Relaxed structures from a DFT study of As on N's site in Si3N4 (P63/m)

They can include metastable forms and reference structures, such as a clean host or a free molecule. Learned potentials proposed many of the starting structures, and made any amorphous part.

A periodic cell (AsN47Si36), relaxed in r2SCAN:
84
Lattice="3.8028 -6.5866 5.8122 -7.6055 0 5.8122 -3.8028 -6.5866 -5.8122" pbc="T T T"
N -2.785 -8.782 -2.161
N -6.266 -6.417 -2.158
N -2.389 -4.51 -2.222
N -1.011 -11.207 -0.766
N -1.596 -6.692 -0.765
Si -3.649 -9.278 -0.74
N -5.218 -8.575 -0.74
N -8.979 -6.818 -0.738
Si -6.21 -5.46 -0.723
Si -1.607 -4.974 -0.749
N -4.801 -4.447 -0.738
N -1.351 -1.933 -0.738
Si -0.215 -10.887 0.726
N -7.605 -8.781 0.727
N -2.956 -8.712 0.722
Si -6.016 -8.119 0.735
Si -8.972 -7.736 0.737
Si -1.716 -7.541 0.727
N -6.179 -6.396 0.735
N -2.413 -4.531 0.722
Si -4.025 -3.901 0.715
N -3.802 -2.194 0.721
Si -2.212 -1.534 0.715
As 0 -8.781 0.76
Si -2.484 -12.08 2.196
Si -5.417 -11.659 2.183
N -1.004 -11.215 2.218
N -3.823 -10.995 2.177
Si -3.634 -9.283 2.192
N -5.207 -8.569 2.209
N -8.99 -6.81 2.21
N -1.606 -6.694 2.22
Si -6.206 -5.448 2.181
Si 1.385 -5.383 2.191
Si -9.156 -5.091 2.192
Si -1.613 -4.979 2.197
N -7.578 -4.4 2.177
N -4.807 -4.428 2.174
N -0.004 -4.363 2.177
Si -7.308 -2.698 2.196
Si 0.218 -2.651 2.182
N -1.365 -1.949 2.175
Si -0.218 -10.504 3.608
N -7.605 -8.781 3.64
N -2.712 -8.846 3.589
Si 1.603 -8.11 3.607
Si -1.383 -7.73 3.608
N -6.212 -6.368 3.65
N 1.303 -6.4 3.588
Si -4.018 -3.889 3.625
N -3.802 -2.195 3.583
Si -2.227 -1.535 3.625
Si -5.161 -1.161 3.626
N -6.21 -11.192 3.652
Si -7.808 -10.507 3.665
N 0.001 -8.781 3.684
Si -6.009 -8.094 3.663
Si -8.999 -7.742 3.665
N -2.423 -4.535 3.656
N -6.519 -2.218 3.655
N -4.998 -8.445 5.045
Si -5.35 -11.693 5.072
N -3.778 -10.992 5.089
Si -3.504 -9.293 5.062
N -1.451 -6.789 5.075
Si 1.31 -5.49 5.062
Si -6.209 -5.373 5.071
Si -1.624 -5.063 5.091
N -7.603 -4.362 5.088
N -4.815 -4.366 5.073
N -0.025 -4.404 5.089
Si -7.375 -2.647 5.09
N -6.186 -11.376 6.534
N -2.718 -8.815 6.534
Si -5.673 -7.916 6.537
Si -1.366 -7.734 6.529
N 1.332 -6.41 6.533
N -6.065 -6.255 6.533
N -2.449 -4.621 6.549
Si -4.023 -3.901 6.548
N -6.58 -2.153 6.549
N -4.996 -8.437 8.029
N -1.431 -6.793 7.988
N -4.816 -4.378 8.022

A periodic cell (AsN47Si36, charge +2), relaxed in r2SCAN:
84
Lattice="3.8028 -6.5866 5.8122 -7.6055 0 5.8122 -3.8028 -6.5866 -5.8122" pbc="T T T"
N -6.229 -6.406 -2.165
N -2.393 -4.52 -2.222
N -2.802 -8.786 -2.149
Si -1.474 -7.705 -2.113
N -1.016 -11.247 -0.754
N -1.626 -6.666 -0.752
N -4.797 -4.412 -0.757
N -1.384 -1.949 -0.758
Si -3.68 -9.293 -0.731
N -5.24 -8.585 -0.73
N -8.959 -6.831 -0.728
Si -6.188 -5.457 -0.728
Si -1.611 -4.94 -0.739
As 0.001 -8.781 0.344
Si -0.205 -10.976 0.717
N -2.983 -8.707 0.738
Si -6.022 -8.109 0.744
Si -8.979 -7.747 0.746
Si -1.798 -7.504 0.718
N -6.152 -6.389 0.735
N -2.42 -4.537 0.732
Si -4.025 -3.897 0.712
N -3.802 -2.195 0.663
Si -2.216 -1.537 0.711
N -7.605 -8.781 0.818
Si -2.488 -12.073 2.193
Si -5.414 -11.676 2.178
N -1.017 -11.152 2.187
N -3.829 -10.997 2.181
Si -3.653 -9.296 2.211
N -5.245 -8.588 2.236
N -8.955 -6.834 2.238
N -1.545 -6.714 2.189
Si -6.193 -5.437 2.176
Si 1.382 -5.361 2.21
Si -9.135 -5.101 2.212
Si -1.605 -4.979 2.194
N -7.573 -4.404 2.181
N -4.808 -4.412 2.173
N -0.003 -4.356 2.182
Si -7.312 -2.704 2.193
Si 0.201 -2.645 2.178
N -1.379 -1.958 2.173
N 0 -8.781 3.409
Si -0.212 -10.509 3.584
N -2.719 -8.837 3.589
Si 1.604 -8.102 3.583
Si -1.39 -7.733 3.585
N 1.312 -6.399 3.589
N -2.431 -4.572 3.649
Si -4.011 -3.888 3.624
N -6.547 -2.191 3.648
N -3.802 -2.195 3.587
Si -2.231 -1.53 3.624
Si -5.164 -1.166 3.625
N -6.199 -11.205 3.663
Si -7.799 -10.596 3.698
Si -5.937 -8.043 3.697
N -6.207 -6.352 3.661
N -7.605 -8.781 4.088
Si -5.321 -11.713 5.081
N -3.764 -10.996 5.095
Si -3.473 -9.305 5.072
N -4.962 -8.432 5.057
N -1.422 -6.81 5.056
Si 1.284 -5.511 5.072
Si -6.207 -5.338 5.08
Si -1.631 -5.083 5.086
N -0.034 -4.413 5.095
N -7.606 -4.349 5.095
N -4.814 -4.342 5.083
Si -7.389 -2.63 5.085
N -2.721 -8.805 6.543
Si -5.602 -7.864 6.528
Si -1.362 -7.736 6.525
N 1.341 -6.413 6.542
N -6.049 -6.235 6.549
N -2.457 -4.648 6.548
N -6.599 -2.134 6.548
N -6.176 -11.4 6.551
Si -4.011 -3.901 6.557
N -5.043 -8.478 7.999
N -1.417 -6.801 7.986
N -4.813 -4.337 8.049

A periodic cell (AsN47Si36, charge -2), relaxed in r2SCAN:
84
Lattice="3.8028 -6.5866 5.8122 -7.6055 0 5.8122 -3.8028 -6.5866 -5.8122" pbc="T T T"
N -6.208 -6.425 -2.158
N -2.351 -4.447 -2.231
N -2.771 -8.828 -2.145
Si -1.414 -7.731 -2.059
N -1.739 -6.653 -0.764
Si -1.571 -4.972 -0.763
N -0.975 -11.174 -0.749
Si -3.625 -9.344 -0.719
N -5.198 -8.606 -0.738
N -8.984 -6.825 -0.732
Si -6.184 -5.466 -0.718
N -4.779 -4.443 -0.739
N -1.327 -1.953 -0.744
Si -0.165 -10.673 0.731
N -7.575 -8.783 0.722
N -2.936 -8.825 0.727
As -0.27 -8.519 0.748
Si -5.973 -8.116 0.741
Si -2.846 -6.996 0.728
N -6.243 -6.402 0.738
N -2.319 -4.419 0.723
Si -3.982 -3.929 0.714
N -3.789 -2.205 0.725
Si -2.189 -1.565 0.715
Si -8.948 -7.739 0.761
Si -2.417 -12.088 2.189
Si -5.399 -11.687 2.183
N -0.965 -11.185 2.209
N -3.801 -11.054 2.186
Si -3.62 -9.345 2.177
N -5.202 -8.614 2.219
N -9.009 -6.817 2.237
N -1.747 -6.66 2.221
Si -6.18 -5.457 2.182
Si -9.149 -5.088 2.191
Si -1.574 -4.983 2.206
N -7.552 -4.414 2.186
N -4.782 -4.422 2.177
N 0.046 -4.397 2.179
Si -7.313 -2.707 2.186
Si 0.252 -2.679 2.194
N -1.333 -1.966 2.179
Si -1.41 -7.733 3.517
N -6.198 -11.209 3.645
Si -0.196 -10.488 3.604
N -2.721 -8.876 3.583
N -7.605 -8.774 3.619
Si 1.609 -8.138 3.593
N -6.159 -6.385 3.649
N 1.382 -6.415 3.592
Si -3.986 -3.881 3.624
N -6.515 -2.219 3.649
N -3.785 -2.183 3.585
Si -2.194 -1.549 3.63
Si -5.156 -1.165 3.625
Si -7.793 -10.494 3.67
N -0.001 -8.77 3.699
Si -6.004 -8.121 3.672
N -2.375 -4.475 3.669
N -1.467 -6.818 5.048
Si -5.344 -11.692 5.082
N -3.758 -11.011 5.08
Si -3.51 -9.304 5.055
N -5.026 -8.512 5.054
Si 1.38 -5.503 5.067
Si -6.156 -5.407 5.083
Si -1.603 -5.096 5.081
N 0.001 -4.466 5.082
N -7.552 -4.388 5.083
N -4.782 -4.361 5.068
Si -7.352 -2.668 5.092
N -6.164 -11.336 6.534
N -2.715 -8.831 6.526
Si -5.809 -8.024 6.537
Si -1.362 -7.758 6.503
N 1.384 -6.434 6.534
N -5.956 -6.281 6.53
N -2.422 -4.639 6.546
Si -3.989 -3.903 6.549
N -6.552 -2.176 6.552
N -5.014 -8.493 8.017
N -1.434 -6.82 7.975
Si -6.164 -5.419 7.989
N -4.784 -4.377 8.02

A periodic cell (AsN47Si36, charge -1, atomic moments summing to 0.4 μB), relaxed in r2SCAN:
84
Lattice="3.8028 -6.5866 5.8122 -7.6055 0 5.8122 -3.8028 -6.5866 -5.8122" pbc="T T T"
N -2.793 -8.755 -2.162
N -2.371 -4.519 -2.217
N -6.311 -6.425 -2.143
N -1.056 -11.216 -0.827
N -1.533 -6.706 -0.751
Si -3.649 -9.257 -0.736
N -5.231 -8.571 -0.743
N -8.98 -6.795 -0.736
Si -6.189 -5.45 -0.724
Si -1.594 -4.989 -0.743
N -4.772 -4.457 -0.729
N -1.349 -1.916 -0.732
Si -0.196 -11.379 0.722
N -7.616 -8.771 0.718
N -2.974 -8.672 0.718
Si -6.024 -8.112 0.734
Si -8.982 -7.713 0.738
Si -1.612 -7.613 0.726
N -6.177 -6.388 0.736
N -2.399 -4.533 0.723
Si -4.005 -3.899 0.716
N -3.796 -2.189 0.731
Si -2.212 -1.506 0.716
As -0.034 -9.024 0.755
Si -2.511 -12.068 2.215
Si -5.427 -11.642 2.186
N -3.838 -10.973 2.179
Si -3.632 -9.26 2.183
N -5.215 -8.564 2.203
N -8.983 -6.792 2.213
N -1.543 -6.707 2.202
Si -6.186 -5.442 2.183
Si 1.374 -5.397 2.181
Si -9.108 -5.064 2.194
Si -1.6 -4.996 2.19
N -7.535 -4.379 2.202
N -4.787 -4.432 2.172
N -0.001 -4.351 2.181
Si -7.315 -2.67 2.194
Si 0.215 -2.638 2.184
N -1.371 -1.934 2.175
N -1.036 -11.235 2.282
Si -0.208 -10.511 3.598
N -7.607 -8.78 3.615
N -2.726 -8.805 3.588
Si 1.596 -8.108 3.61
Si -1.365 -7.729 3.601
N -6.204 -6.368 3.645
N 1.258 -6.41 3.577
N -2.426 -4.551 3.646
Si -4.018 -3.895 3.626
N -3.814 -2.199 3.588
Si -2.24 -1.533 3.625
Si -5.163 -1.145 3.632
N -6.207 -11.177 3.658
Si -7.822 -10.508 3.67
N 0.005 -8.788 3.708
Si -6.014 -8.098 3.66
Si -8.989 -7.736 3.666
N -6.528 -2.193 3.657
N -5.021 -8.447 5.048
Si 1.28 -5.481 5.043
Si -5.306 -11.658 5.072
N -3.734 -10.968 5.065
Si -3.51 -9.261 5.063
N -1.446 -6.781 5.071
Si -6.219 -5.389 5.076
Si -1.629 -5.057 5.089
N -7.597 -4.353 5.09
N -4.818 -4.381 5.073
N -0.042 -4.383 5.081
Si -7.376 -2.637 5.093
N -6.045 -11.256 6.537
N -2.715 -8.793 6.535
Si -5.792 -7.989 6.538
Si -1.356 -7.723 6.528
N 1.262 -6.391 6.535
N -6.123 -6.295 6.529
N -2.455 -4.612 6.545
Si -4.032 -3.894 6.545
N -6.572 -2.158 6.551
N -5.014 -8.432 8.029
N -1.432 -6.781 7.99
N -4.817 -4.394 8.006

A periodic cell (AsN47Si36, charge +1, atomic moments summing to 0.6 μB), relaxed in r2SCAN:
84
Lattice="3.8028 -6.5866 5.8122 -7.6055 0 5.8122 -3.8028 -6.5866 -5.8122" pbc="T T T"
N -2.793 -8.778 -2.158
N -6.255 -6.414 -2.16
N -2.389 -4.524 -2.22
Si -1.41 -7.739 -2.139
N -1.013 -11.197 -0.759
N -1.586 -6.694 -0.758
Si -3.663 -9.281 -0.742
N -5.228 -8.578 -0.738
N -8.971 -6.825 -0.736
Si -6.206 -5.46 -0.725
Si -1.602 -4.969 -0.744
N -4.803 -4.432 -0.746
N -1.364 -1.943 -0.746
Si -0.213 -10.946 0.729
As 0 -8.782 0.732
N -2.969 -8.709 0.725
Si -6.019 -8.115 0.737
Si -8.975 -7.74 0.738
Si -1.768 -7.513 0.729
N -6.167 -6.393 0.734
N -2.415 -4.54 0.724
Si -4.023 -3.901 0.712
N -3.802 -2.194 0.678
Si -2.213 -1.533 0.712
N -7.605 -8.781 0.759
Si -2.49 -12.081 2.197
Si -5.418 -11.665 2.181
N -1.009 -11.2 2.214
N -3.826 -10.996 2.177
Si -3.648 -9.288 2.198
N -5.223 -8.575 2.216
N -8.977 -6.821 2.219
N -1.59 -6.697 2.215
Si -6.199 -5.445 2.179
Si 1.387 -5.368 2.197
Si -9.144 -5.101 2.198
Si -1.61 -4.973 2.198
N -7.575 -4.401 2.177
N -4.808 -4.418 2.17
N -0.003 -4.36 2.178
Si -7.304 -2.703 2.197
Si 0.212 -2.646 2.18
N -1.373 -1.955 2.17
N 0 -8.781 3.529
Si -0.213 -10.521 3.603
N -2.724 -8.839 3.591
Si 1.614 -8.097 3.602
Si -1.399 -7.726 3.604
N 1.314 -6.393 3.591
Si -4.016 -3.888 3.622
N -3.803 -2.195 3.577
Si -2.229 -1.534 3.622
Si -5.162 -1.162 3.623
N -6.21 -11.201 3.655
Si -7.801 -10.522 3.673
Si -5.998 -8.081 3.671
N -6.205 -6.363 3.653
N -2.426 -4.546 3.654
N -6.528 -2.209 3.653
N -7.605 -8.78 3.785
Si -5.34 -11.704 5.071
N -3.775 -10.994 5.09
Si -3.502 -9.298 5.067
N -5.006 -8.452 5.053
N -1.437 -6.795 5.067
Si 1.305 -5.489 5.067
Si -6.205 -5.359 5.069
Si -1.625 -5.066 5.089
N -7.603 -4.359 5.091
N -4.813 -4.356 5.075
N -0.027 -4.405 5.09
Si -7.378 -2.644 5.088
N -6.182 -11.387 6.538
N -2.724 -8.808 6.535
Si -5.623 -7.885 6.54
Si -1.367 -7.736 6.525
N 1.341 -6.408 6.534
N -6.057 -6.246 6.537
N -2.452 -4.633 6.547
Si -4.018 -3.901 6.55
N -6.589 -2.144 6.547
N -5.006 -8.448 8.025
N -1.423 -6.797 7.984
N -4.813 -4.361 8.03

A periodic cell (AsN47Si36), relaxed in r2SCAN:
84
Lattice="3.8028 -6.5866 5.8122 -7.6055 0 5.8122 -3.8028 -6.5866 -5.8122" pbc="T T T"
N -2.778 -8.73 -2.181
N -6.167 -6.389 -2.187
N -2.437 -4.617 -2.11
N -1.235 -10.831 -0.804
N -8.794 -6.877 -0.794
Si -3.583 -9.273 -0.741
N -5.154 -8.548 -0.732
N -1.417 -6.767 -0.719
Si -6.196 -5.446 -0.725
Si -1.588 -5.043 -0.679
N -4.812 -4.407 -0.708
N -1.35 -1.954 -0.73
Si -0.579 -10.271 0.728
N -7.553 -8.821 0.724
N -2.764 -8.785 0.732
N -0.044 -8.67 0.745
Si -5.985 -8.116 0.725
Si -8.898 -7.754 0.726
Si -1.428 -7.656 0.744
N -6.166 -6.392 0.728
Si -4.002 -3.911 0.735
N -3.78 -2.199 0.707
Si -2.192 -1.502 0.72
N -2.415 -4.601 0.763
Si -2.483 -12.013 2.196
N -3.869 -10.993 2.166
Si -3.594 -9.286 2.193
N -5.163 -8.558 2.184
N -8.793 -6.864 2.243
N -1.435 -6.761 2.205
Si -6.202 -5.452 2.183
Si 1.388 -5.421 2.177
Si -1.578 -5.038 2.205
N -7.578 -4.395 2.206
N -4.815 -4.418 2.176
N 0.015 -4.371 2.189
Si -7.391 -2.677 2.181
Si 0.245 -2.65 2.17
N -1.344 -1.957 2.161
N -1.235 -10.818 2.264
Si -9.119 -5.149 2.332
N -6.267 -11.28 3.561
Si -7.831 -10.513 3.632
Si -0.229 -10.481 3.643
N 0.003 -8.771 3.634
N -2.807 -8.742 3.643
Si -5.996 -8.119 3.641
Si 1.597 -8.108 3.634
Si -1.39 -7.745 3.633
N -6.164 -6.392 3.646
N 1.41 -6.382 3.624
N -2.434 -4.633 3.639
Si -4.005 -3.934 3.624
N -6.568 -2.172 3.624
N -3.752 -2.242 3.576
Si -2.18 -1.528 3.62
Si -5.122 -1.213 3.592
N -7.565 -8.82 3.685
Si -8.935 -7.78 3.672
Si -5.315 -11.754 4.931
N -3.779 -10.987 5.057
Si -3.595 -9.269 5.091
N -5.189 -8.591 5.108
N -1.403 -6.808 5.082
Si -6.217 -5.428 5.086
Si 1.313 -5.425 5.065
Si -1.623 -5.092 5.079
N -7.596 -4.379 5.101
N -4.829 -4.399 5.073
N -0.058 -4.393 5.088
Si -7.365 -2.657 5.088
As -6.792 -11.936 6.545
N -2.779 -8.778 6.538
Si -6.022 -8.098 6.545
Si -1.368 -7.766 6.521
N -6.178 -6.373 6.54
N 1.399 -6.358 6.535
N -2.472 -4.68 6.509
Si -4.018 -3.927 6.528
N -6.532 -2.161 6.533
Si -1.633 -5.116 7.937
N -5.186 -8.578 7.988
N -1.38 -6.828 7.967
N -4.829 -4.398 7.979

A periodic cell (AsN47Si36, charge +2), relaxed in r2SCAN:
84
Lattice="3.8028 -6.5866 5.8122 -7.6055 0 5.8122 -3.8028 -6.5866 -5.8122" pbc="T T T"
N -2.739 -8.776 -2.184
N -6.164 -6.4 -2.169
N -2.454 -4.585 -2.129
Si -3.577 -9.293 -0.774
N -8.831 -6.869 -0.774
N -1.451 -6.732 -0.752
N -1.033 -10.962 -0.66
N -5.103 -8.53 -0.71
Si -6.214 -5.445 -0.715
Si -1.593 -4.996 -0.697
N -4.832 -4.403 -0.718
N -1.355 -1.974 -0.729
N -2.589 -8.929 0.73
N -7.53 -8.826 0.739
N -0.039 -8.661 0.732
Si -5.97 -8.104 0.73
Si -8.883 -7.793 0.702
Si -1.35 -7.54 0.729
N -6.185 -6.389 0.734
Si -4.02 -3.915 0.738
N -3.792 -2.207 0.713
Si -2.197 -1.551 0.728
Si -1.057 -9.979 0.765
N -2.419 -4.582 0.755
Si -2.478 -12.07 2.203
N -3.827 -11.002 2.174
N -1.145 -10.903 2.202
Si -3.595 -9.304 2.233
N -5.119 -8.528 2.178
N -8.922 -6.812 2.163
N -1.461 -6.735 2.207
Si -6.223 -5.437 2.181
Si 1.402 -5.426 2.182
Si -1.58 -5.003 2.204
N -7.618 -4.387 2.174
N -4.824 -4.418 2.188
N 0.027 -4.382 2.188
Si -7.391 -2.669 2.175
Si 0.258 -2.672 2.157
N -1.327 -1.97 2.173
Si -9.188 -5.07 2.289
N -6.239 -11.243 3.563
Si -7.787 -10.487 3.631
Si -0.233 -10.465 3.649
N -2.78 -8.772 3.648
N -0.008 -8.761 3.61
Si -5.986 -8.093 3.638
Si 1.6 -8.122 3.633
Si -8.96 -7.741 3.634
Si -1.391 -7.728 3.639
N -6.201 -6.379 3.64
N 1.444 -6.39 3.63
Si -4.001 -3.932 3.636
N -6.57 -2.171 3.617
N -3.748 -2.231 3.608
Si -2.167 -1.539 3.63
Si -5.129 -1.212 3.591
N -7.579 -8.778 3.657
N -2.407 -4.594 3.65
Si -5.35 -11.746 4.947
N -3.811 -10.992 5.08
Si -3.595 -9.274 5.101
N -5.192 -8.59 5.097
N -1.392 -6.797 5.083
Si 1.347 -5.494 5.086
Si -6.216 -5.421 5.088
Si -1.59 -5.083 5.078
N -7.595 -4.376 5.087
N -4.812 -4.415 5.089
N 0.016 -4.407 5.087
Si -7.363 -2.663 5.078
As -6.995 -12.191 6.497
N -2.782 -8.768 6.537
Si -6.003 -8.094 6.541
Si -1.368 -7.76 6.524
N -6.194 -6.374 6.542
N 1.395 -6.404 6.549
N -2.424 -4.651 6.513
Si -3.994 -3.94 6.538
N -6.521 -2.183 6.523
Si -1.607 -5.112 7.94
N -5.197 -8.594 7.982
N -1.371 -6.82 7.974
N -4.809 -4.404 8.006

A periodic cell (AsN47Si36, charge +4), relaxed in r2SCAN:
84
Lattice="3.8028 -6.5866 5.8122 -7.6055 0 5.8122 -3.8028 -6.5866 -5.8122" pbc="T T T"
N -2.736 -8.794 -2.175
N -6.17 -6.385 -2.165
N -2.404 -4.576 -2.206
Si -3.588 -9.284 -0.771
N -1.467 -6.721 -0.755
N -4.777 -4.406 -0.756
N -5.107 -8.519 -0.704
N -9.02 -6.784 -0.709
Si -6.154 -5.436 -0.714
Si -1.575 -4.989 -0.715
N -1.356 -1.974 -0.736
N -0.961 -11.072 -0.623
As 0.211 -12.323 0.699
Si -1.049 -9.945 0.724
N -2.563 -8.94 0.731
N -7.555 -8.783 0.744
N -0.027 -8.648 0.713
Si -5.975 -8.093 0.731
Si -8.927 -7.787 0.723
Si -1.336 -7.516 0.73
N -6.17 -6.375 0.728
N -2.398 -4.553 0.731
Si -3.998 -3.896 0.724
N -3.797 -2.189 0.714
Si -2.199 -1.582 0.725
N -0.968 -11.069 2.067
N -7.553 -4.37 2.147
Si -2.506 -12.101 2.196
Si -5.395 -11.659 2.154
N -3.79 -10.979 2.193
Si -3.592 -9.275 2.233
N -5.123 -8.527 2.175
N -9.032 -6.782 2.161
N -1.465 -6.72 2.206
Si -6.152 -5.431 2.175
Si 1.407 -5.423 2.171
Si -1.581 -4.987 2.2
N -4.788 -4.392 2.18
N 0.032 -4.384 2.187
Si 0.249 -2.682 2.166
Si -7.372 -2.634 2.168
N -1.331 -1.957 2.182
Si -9.061 -5.072 2.281
N -6.204 -11.191 3.638
Si -7.771 -10.474 3.623
Si -0.172 -10.469 3.624
N -2.746 -8.776 3.636
N -0.003 -8.77 3.577
Si -5.985 -8.082 3.636
Si 1.611 -8.126 3.615
Si -8.985 -7.735 3.648
Si -1.372 -7.71 3.636
N -6.189 -6.369 3.628
N 1.434 -6.398 3.615
Si -3.998 -3.889 3.644
N -6.577 -2.153 3.621
Si -2.173 -1.531 3.64
Si -5.171 -1.165 3.607
N -7.593 -8.762 3.657
N -2.401 -4.549 3.65
N -3.777 -2.169 3.655
Si -5.262 -11.664 4.984
N -3.747 -10.96 5.105
Si -3.566 -9.225 5.098
N -5.182 -8.593 5.086
N -1.374 -6.771 5.082
Si 1.289 -5.521 5.063
Si -6.197 -5.412 5.08
Si -1.6 -5.056 5.084
N -7.582 -4.376 5.063
N -4.803 -4.393 5.091
N 0.019 -4.395 5.099
Si -7.365 -2.668 5.077
N -2.769 -8.729 6.536
Si -5.984 -8.079 6.529
Si -1.36 -7.726 6.531
N -6.182 -6.365 6.532
N 1.399 -6.418 6.538
N -2.409 -4.602 6.539
Si -3.995 -3.917 6.543
N -6.539 -2.185 6.531
N -5.19 -8.604 7.967
N -1.366 -6.778 7.992
N -4.789 -4.407 8.018

A periodic cell (AsN47Si36, charge -4), relaxed in r2SCAN:
84
Lattice="3.8028 -6.5866 5.8122 -7.6055 0 5.8122 -3.8028 -6.5866 -5.8122" pbc="T T T"
As -3.527 -6.336 -5.144
N -2.782 -8.706 -2.201
N -6.122 -6.383 -2.214
N -2.456 -4.645 -2.214
N -8.659 -6.841 -0.827
Si -6.193 -5.414 -0.751
Si -1.612 -5.077 -0.798
N -1.152 -10.804 -0.712
Si -3.582 -9.223 -0.741
N -5.185 -8.543 -0.729
N -1.402 -6.795 -0.729
N -4.789 -4.381 -0.716
N -1.371 -2.017 -0.733
N -7.616 -8.766 0.728
N -2.822 -8.702 0.726
N -0.007 -8.747 0.737
Si -6.047 -8.085 0.725
Si -1.375 -7.742 0.714
Si -9.066 -7.621 0.719
N -6.146 -6.356 0.714
N -2.411 -4.63 0.72
Si -3.99 -3.898 0.727
N -3.758 -2.175 0.72
Si -2.141 -1.445 0.725
Si -0.064 -10.584 0.869
Si -9.397 -4.991 1.803
Si -2.451 -11.963 2.188
Si -5.434 -11.653 2.245
N -3.86 -10.953 2.185
Si -3.594 -9.248 2.182
N -5.182 -8.539 2.177
N -8.738 -6.766 2.225
N -1.406 -6.785 2.174
Si -6.306 -5.408 2.169
Si 1.413 -5.428 2.201
Si -1.581 -5.069 2.173
N -4.829 -4.413 2.17
N 0.011 -4.412 2.217
N -7.63 -4.33 2.169
Si -7.382 -2.657 2.185
Si 0.245 -2.695 2.168
N -1.375 -2.042 2.176
N -1.204 -10.791 2.258
Si -0.191 -10.482 3.613
N -2.809 -8.688 3.633
N 0.013 -8.745 3.648
Si -6.001 -8.099 3.641
Si 1.607 -8.089 3.648
Si -8.923 -7.712 3.602
Si -1.377 -7.724 3.627
N -6.15 -6.369 3.64
N -2.435 -4.65 3.633
Si -4.014 -3.94 3.617
N -6.554 -2.161 3.647
N -3.761 -2.245 3.566
Si -2.193 -1.525 3.615
Si -5.113 -1.175 3.619
N -6.232 -11.242 3.72
Si -7.803 -10.503 3.716
N -7.568 -8.794 3.664
N 1.417 -6.356 3.671
N -3.726 -10.953 4.993
Si -3.573 -9.265 5.088
N -5.156 -8.536 5.103
N -1.411 -6.774 5.081
Si -6.216 -5.431 5.089
Si 1.364 -5.354 5.108
Si -1.611 -5.054 5.11
N -7.61 -4.414 5.06
N -4.805 -4.42 5.086
N -0.043 -4.344 5.08
Si -7.365 -2.704 5.09
Si -5.352 -11.755 5.285
N -2.759 -8.727 6.537
Si -1.338 -7.725 6.535
N 1.196 -6.333 6.542
N -6.458 -2.42 6.539
Si -6.028 -8.121 6.556
N -6.177 -6.368 6.55
N -2.457 -4.627 6.565
Si -4.035 -3.865 6.562
N -5.132 -8.458 8.01
N -1.404 -6.794 7.99
N -4.793 -4.418 8.031

A periodic cell (AsN47Si36, charge -3, atomic moments summing to 0.5 μB), relaxed in r2SCAN:
84
Lattice="3.8028 -6.5866 5.8122 -7.6055 0 5.8122 -3.8028 -6.5866 -5.8122" pbc="T T T"
N -2.786 -8.691 -2.199
N -6.146 -6.378 -2.193
N -2.464 -4.67 -2.175
N -1.208 -10.736 -0.754
N -8.662 -6.86 -0.811
Si -1.6 -5.072 -0.76
Si -3.555 -9.249 -0.735
N -5.162 -8.546 -0.73
N -1.38 -6.793 -0.713
Si -6.231 -5.421 -0.729
N -4.822 -4.391 -0.704
N -1.398 -2.037 -0.725
As -11.112 -6.191 0.34
N -7.58 -8.783 0.738
N 0.019 -8.773 0.743
N -2.805 -8.713 0.736
Si -6.007 -8.091 0.728
Si -1.358 -7.757 0.723
Si -8.963 -7.666 0.727
N -6.163 -6.365 0.732
N -2.419 -4.629 0.737
Si -4.006 -3.917 0.734
N -3.791 -2.192 0.727
Si -2.202 -1.487 0.717
Si -0.09 -10.578 0.86
Si -9.361 -4.988 1.922
Si -2.453 -11.973 2.198
Si -5.426 -11.651 2.219
N -3.848 -10.958 2.184
Si -3.585 -9.252 2.188
N -5.165 -8.534 2.185
N -8.823 -6.758 2.214
N -1.388 -6.794 2.181
Si -6.282 -5.411 2.186
Si 1.405 -5.422 2.2
Si -1.576 -5.075 2.178
N -7.622 -4.35 2.199
N -4.827 -4.418 2.182
N 0.012 -4.387 2.203
Si -7.383 -2.667 2.195
Si 0.249 -2.667 2.17
N -1.348 -1.965 2.155
N -1.178 -10.83 2.266
Si -0.203 -10.494 3.637
N -7.574 -8.771 3.639
N -2.802 -8.715 3.645
Si -6 -8.095 3.642
Si 1.601 -8.094 3.649
Si -8.936 -7.705 3.617
Si -1.375 -7.739 3.635
N -6.162 -6.368 3.647
N -2.428 -4.656 3.633
Si -4.003 -3.942 3.622
N -6.55 -2.163 3.647
N -3.744 -2.248 3.565
Si -2.178 -1.514 3.62
Si -5.104 -1.187 3.613
N -6.237 -11.204 3.663
Si -7.823 -10.478 3.685
N 0.011 -8.763 3.654
N 1.411 -6.363 3.66
N -3.789 -10.967 5.042
Si -3.59 -9.272 5.094
N -5.163 -8.537 5.104
N -1.409 -6.789 5.087
Si -6.219 -5.423 5.094
Si 1.383 -5.366 5.098
Si -1.602 -5.068 5.101
N -7.603 -4.391 5.09
N -4.807 -4.41 5.087
N -0.038 -4.366 5.085
Si -7.371 -2.672 5.095
Si -5.423 -11.769 5.216
N -2.775 -8.744 6.543
Si -1.367 -7.736 6.538
N -2.448 -4.639 6.549
N -6.482 -2.293 6.54
Si -6.011 -8.111 6.561
N -6.181 -6.368 6.553
N 1.274 -6.349 6.553
Si -4.016 -3.889 6.554
N -5.133 -8.475 8.017
N -1.399 -6.796 7.99
N -4.808 -4.402 8.007
